Crystal record: YZrIn (I4mm)

This crystal was built from ScZrIn (I4mm) by replacing Sc by Y.

Method
The DFT code relaxed the cell in r2SCAN, with the DFT code's soft PAW datasets, plane waves to 500 eV, Gaussian smearing of 0.1 eV. A copy was also relaxed with the hybrid HSE06.

Computing times, on virtual CPUs of a shared Intel Xeon server
Method | k-points | One run
r2SCAN | 10×10×10 | 80 s on 1 CPU
r2SCAN+SOC | 10×10×10 | 2.2 min on 1 CPU
HISS | 8×8×8 | 62 s on 4 CPUs
HSE06 | 8×8×8 | 70 s on 4 CPUs
One run is the wall time to compute the 3-atom cell from scratch, at fixed geometry with those k-points, plus any analysis of its bands, orbitals and charges, which differs between methods.

The plasma energy is the unscreened one, from the bands' slopes on the Fermi surface, which was sampled on a fine grid of its own, and not on the k-mesh. It is not the plasmon's energy, which is shifted by transitions between bands. Among metals that have been measured, Drude fits to optical data mostly come within 10% of such values for simple and noble metals. They are up to about 40% lower for transition metals and their compounds, and lower still for strongly correlated ones. The mean over directions is a root mean square, and can be far from the value in any one direction: here the values in the basal plane and along c differ by a factor of up to 1.7. The resistivity is only the part that phonons cause in a perfect, ordered crystal, by the Boltzmann equation with harmonic phonons and no thermal expansion. In tests, half of 74 compounds measured 1.1 to 2 times r2SCAN's value, or 1.2 to 2.1 times PBEsol's, in part from their defects. A quarter measured more, carbides often several times as much, and a few about a third less than was computed. The mean over directions is the inverse of the mean conductivity, and is near a polycrystal's value. HSE06 tends to make a metal's bands too wide and its moments too large, so a GGA is often nearer to measurement.

Properties
Formation energy (eV/atom): r2SCAN gives −0.307, HSE06 gives −0.306
Volume per atom (Å³): r2SCAN gives 25.60, HSE06 gives 25.57
Resistivity from phonons at 300 K (mean over directions), in μΩ cm: r2SCAN gives 44.8
Drude plasma energy (mean over directions), in eV: r2SCAN gives 3.69

It has no band gap in r2SCAN, and the states at the Fermi level are mainly Zr d and Y d. It has none in HISS or HSE06 either.

Stability
At 0 K, r2SCAN finds no imaginary vibration in a supercell of 192 atoms.

Structure
Tetragonal, I4mm (No. 107), with a = 3.455 Å, c = 12.872 Å
Y 2a (0, 0, 0.9989)
Zr 2a (0, 0, 0.6764)
In 2a (0, 0, 0.3270)